Relaxed structures: GeSi3

In GeSi3, every Ge atom was replaced by C or Sn. Each began in the structure of GeSi3, and the atoms and the lattice relaxed within its symmetry.

SnSi3 (P3m1), held on the lattice of GeSi3, relaxed in r2SCAN (VASP):
{"group": "P3m1", "cell": {"a": 3.866, "c": 6.393}, "sites": [["Si", "1a", 0, 0, 0.9572], ["Si", "1c", "2/3", "1/3", 0.0598], ["Si", "1c", "2/3", "1/3", 0.4145], ["Sn", "1a", 0, 0, 0.5685]]}
